Relaxed structures: Ba2CaWO6

In Ba2CaWO6, every W atom was replaced by Mo or Te. Each began in the structure of Ba2CaWO6, and the atoms and the lattice relaxed within its symmetry.

Ba2CaWO6 (I4/m), relaxed in PBE (VASP):
{"group": "I4/m", "cell": {"a": 5.97, "c": 8.529}, "sites": [["Ba", "4d", 0, 0.5, 0.25], ["Ca", "2a", 0, 0, 0], ["O", "4e", 0, 0, 0.2715], ["O", "8h", 0.191, 0.2643, 0.5], ["W", "2b", 0, 0, 0.5]]}

Ba2CaWO6 (I4/m), relaxed in SCAN (VASP):
{"group": "I4/m", "cell": {"a": 5.921, "c": 8.435}, "sites": [["Ba", "4d", 0, 0.5, 0.25], ["Ca", "2a", 0, 0, 0], ["O", "4e", 0, 0, 0.2716], ["O", "8h", 0.1987, 0.2573, 0.5], ["W", "2b", 0, 0, 0.5]]}

Ba2CaWO6 (I4/m), relaxed in vdW-DF-C09 (SIESTA):
{"group": "I4/m", "cell": {"a": 5.907, "c": 8.423}, "sites": [["Ba", "4d", 0, 0.5, 0.25], ["Ca", "2a", 0, 0, 0], ["O", "4e", 0, 0, 0.2698], ["O", "8h", 0.1993, 0.2602, 0.5], ["W", "2b", 0, 0, 0.5]]}

Ba2CaMoO6 (I4/m), relaxed in PBE (VASP):
{"group": "I4/m", "cell": {"a": 5.955, "c": 8.51}, "sites": [["Ba", "4d", 0, 0.5, 0.25], ["Ca", "2a", 0, 0, 0], ["Mo", "2b", 0, 0, 0.5], ["O", "4e", 0, 0, 0.2718], ["O", "8h", 0.1907, 0.2638, 0.5]]}

Ba2CaMoO6 (I4/m), relaxed in vdW-DF-C09 (SIESTA):
{"group": "I4/m", "cell": {"a": 5.894, "c": 8.404}, "sites": [["Ba", "4d", 0, 0.5, 0.25], ["Ca", "2a", 0, 0, 0], ["Mo", "2b", 0, 0, 0.5], ["O", "4e", 0, 0, 0.2699], ["O", "8h", 0.1998, 0.2596, 0.5]]}
